Relaxed structures: Ta8SeS3

Hydrostatic pressure was applied to Ta8SeS3. The atoms and the lattice relaxed at each pressure.

Ta8SeS3 (I4mm), relaxed in BEEF-vdW (VASP):
{"group": "I4mm", "cell": {"a": 4.733, "c": 19.816}, "sites": [["S", "2a", 0, 0, 0.5771], ["S", "4b", 0, 0.5, 0.4261], ["Se", "2a", 0, 0, 0.0615], ["Ta", "2a", 0, 0, 0.2114], ["Ta", "2a", 0, 0, 0.3751], ["Ta", "2a", 0, 0, 0.7126], ["Ta", "2a", 0, 0, 0.8753], ["Ta", "4b", 0, 0.5, 0.1277], ["Ta", "4b", 0, 0.5, 0.2897]]}

Ta8SeS3 (I4mm), relaxed in LDA (GPAW):
{"group": "I4mm", "cell": {"a": 4.654, "c": 18.317}, "sites": [["S", "2a", 0, 0, 0.5654], ["S", "4b", 0, 0.5, 0.4351], ["Se", "2a", 0, 0, 0.0532], ["Ta", "2a", 0, 0, 0.2095], ["Ta", "2a", 0, 0, 0.3854], ["Ta", "2a", 0, 0, 0.7099], ["Ta", "2a", 0, 0, 0.8851], ["Ta", "4b", 0, 0.5, 0.1186], ["Ta", "4b", 0, 0.5, 0.292]]}

Ta8SeS3 (I4mm), at 3 GPa, relaxed in r2SCAN+D3(BJ) (VASP):
{"group": "I4mm", "cell": {"a": 4.677, "c": 18.454}, "sites": [["S", "2a", 0, 0, 0.5645], ["S", "4b", 0, 0.5, 0.4358], ["Se", "2a", 0, 0, 0.0535], ["Ta", "2a", 0, 0, 0.2089], ["Ta", "2a", 0, 0, 0.3857], ["Ta", "2a", 0, 0, 0.7093], ["Ta", "2a", 0, 0, 0.8853], ["Ta", "4b", 0, 0.5, 0.118], ["Ta", "4b", 0, 0.5, 0.2926]]}

Ta8SeS3 (I4mm), at 3 GPa, relaxed in rev-vdW-DF2 (VASP):
{"group": "I4mm", "cell": {"a": 4.693, "c": 18.458}, "sites": [["S", "2a", 0, 0, 0.5638], ["S", "4b", 0, 0.5, 0.4366], ["Se", "2a", 0, 0, 0.0524], ["Ta", "2a", 0, 0, 0.2093], ["Ta", "2a", 0, 0, 0.3855], ["Ta", "2a", 0, 0, 0.7096], ["Ta", "2a", 0, 0, 0.885], ["Ta", "4b", 0, 0.5, 0.1184], ["Ta", "4b", 0, 0.5, 0.2923]]}

Ta8SeS3 (I4mm), at 3 GPa, relaxed in BEEF-vdW (VASP):
{"group": "I4mm", "cell": {"a": 4.712, "c": 18.987}, "sites": [["S", "2a", 0, 0, 0.569], ["S", "4b", 0, 0.5, 0.4326], ["Se", "2a", 0, 0, 0.0557], ["Ta", "2a", 0, 0, 0.21], ["Ta", "2a", 0, 0, 0.3813], ["Ta", "2a", 0, 0, 0.7107], ["Ta", "2a", 0, 0, 0.8812], ["Ta", "4b", 0, 0.5, 0.1221], ["Ta", "4b", 0, 0.5, 0.2914]]}

Ta8SeS3 (I4mm), at 3 GPa, relaxed in LDA (GPAW):
{"group": "I4mm", "cell": {"a": 4.634, "c": 18.026}, "sites": [["S", "2a", 0, 0, 0.5621], ["S", "4b", 0, 0.5, 0.4377], ["Se", "2a", 0, 0, 0.0512], ["Ta", "2a", 0, 0, 0.2089], ["Ta", "2a", 0, 0, 0.3879], ["Ta", "2a", 0, 0, 0.7091], ["Ta", "2a", 0, 0, 0.8872], ["Ta", "4b", 0, 0.5, 0.1163], ["Ta", "4b", 0, 0.5, 0.2927]]}

Ta8SeS3 (I4mm), at 6 GPa, relaxed in r2SCAN+D3(BJ) (VASP):
{"group": "I4mm", "cell": {"a": 4.657, "c": 18.202}, "sites": [["S", "2a", 0, 0, 0.562], ["S", "4b", 0, 0.5, 0.4379], ["Se", "2a", 0, 0, 0.0519], ["Ta", "2a", 0, 0, 0.2085], ["Ta", "2a", 0, 0, 0.3877], ["Ta", "2a", 0, 0, 0.7087], ["Ta", "2a", 0, 0, 0.887], ["Ta", "4b", 0, 0.5, 0.1161], ["Ta", "4b", 0, 0.5, 0.2932]]}

Ta8SeS3 (I4mm), at 6 GPa, relaxed in rev-vdW-DF2 (VASP):
{"group": "I4mm", "cell": {"a": 4.672, "c": 18.201}, "sites": [["S", "2a", 0, 0, 0.5611], ["S", "4b", 0, 0.5, 0.4388], ["Se", "2a", 0, 0, 0.0507], ["Ta", "2a", 0, 0, 0.2088], ["Ta", "2a", 0, 0, 0.3876], ["Ta", "2a", 0, 0, 0.7089], ["Ta", "2a", 0, 0, 0.8867], ["Ta", "4b", 0, 0.5, 0.1164], ["Ta", "4b", 0, 0.5, 0.2929]]}

Ta8SeS3 (I4mm), at 6 GPa, relaxed in BEEF-vdW (VASP):
{"group": "I4mm", "cell": {"a": 4.692, "c": 18.555}, "sites": [["S", "2a", 0, 0, 0.5646], ["S", "4b", 0, 0.5, 0.436], ["Se", "2a", 0, 0, 0.0528], ["Ta", "2a", 0, 0, 0.2092], ["Ta", "2a", 0, 0, 0.3849], ["Ta", "2a", 0, 0, 0.7096], ["Ta", "2a", 0, 0, 0.8845], ["Ta", "4b", 0, 0.5, 0.1188], ["Ta", "4b", 0, 0.5, 0.2924]]}

Ta8SeS3 (I4mm), at 6 GPa, relaxed in LDA (GPAW):
{"group": "I4mm", "cell": {"a": 4.615, "c": 17.834}, "sites": [["S", "2a", 0, 0, 0.56], ["S", "4b", 0, 0.5, 0.4395], ["Se", "2a", 0, 0, 0.05], ["Ta", "2a", 0, 0, 0.2086], ["Ta", "2a", 0, 0, 0.3895], ["Ta", "2a", 0, 0, 0.7086], ["Ta", "2a", 0, 0, 0.8883], ["Ta", "4b", 0, 0.5, 0.1148], ["Ta", "4b", 0, 0.5, 0.2932]]}

Ta8SeS3 (I4mm), at 12 GPa, relaxed in r2SCAN+D3(BJ) (VASP):
{"group": "I4mm", "cell": {"a": 4.621, "c": 17.866}, "sites": [["S", "2a", 0, 0, 0.5588], ["S", "4b", 0, 0.5, 0.4406], ["Se", "2a", 0, 0, 0.05], ["Ta", "2a", 0, 0, 0.2079], ["Ta", "2a", 0, 0, 0.3902], ["Ta", "2a", 0, 0, 0.7079], ["Ta", "2a", 0, 0, 0.8889], ["Ta", "4b", 0, 0.5, 0.1138], ["Ta", "4b", 0, 0.5, 0.2938]]}

Ta8SeS3 (I4mm), at 12 GPa, relaxed in rev-vdW-DF2 (VASP):
{"group": "I4mm", "cell": {"a": 4.633, "c": 17.866}, "sites": [["S", "2a", 0, 0, 0.5575], ["S", "4b", 0, 0.5, 0.4419], ["Se", "2a", 0, 0, 0.0484], ["Ta", "2a", 0, 0, 0.2081], ["Ta", "2a", 0, 0, 0.3902], ["Ta", "2a", 0, 0, 0.7081], ["Ta", "2a", 0, 0, 0.8886], ["Ta", "4b", 0, 0.5, 0.114], ["Ta", "4b", 0, 0.5, 0.2936]]}

Ta8SeS3 (I4mm), at 12 GPa, relaxed in BEEF-vdW (VASP):
{"group": "I4mm", "cell": {"a": 4.652, "c": 18.086}, "sites": [["S", "2a", 0, 0, 0.5598], ["S", "4b", 0, 0.5, 0.44], ["Se", "2a", 0, 0, 0.0498], ["Ta", "2a", 0, 0, 0.2083], ["Ta", "2a", 0, 0, 0.3887], ["Ta", "2a", 0, 0, 0.7084], ["Ta", "2a", 0, 0, 0.8876], ["Ta", "4b", 0, 0.5, 0.1153], ["Ta", "4b", 0, 0.5, 0.2935]]}

Ta8SeS3 (I4mm), at 12 GPa, relaxed in LDA (GPAW):
{"group": "I4mm", "cell": {"a": 4.577, "c": 17.557}, "sites": [["S", "2a", 0, 0, 0.5568], ["S", "4b", 0, 0.5, 0.4423], ["Se", "2a", 0, 0, 0.0481], ["Ta", "2a", 0, 0, 0.208], ["Ta", "2a", 0, 0, 0.3916], ["Ta", "2a", 0, 0, 0.7079], ["Ta", "2a", 0, 0, 0.8897], ["Ta", "4b", 0, 0.5, 0.113], ["Ta", "4b", 0, 0.5, 0.2938]]}
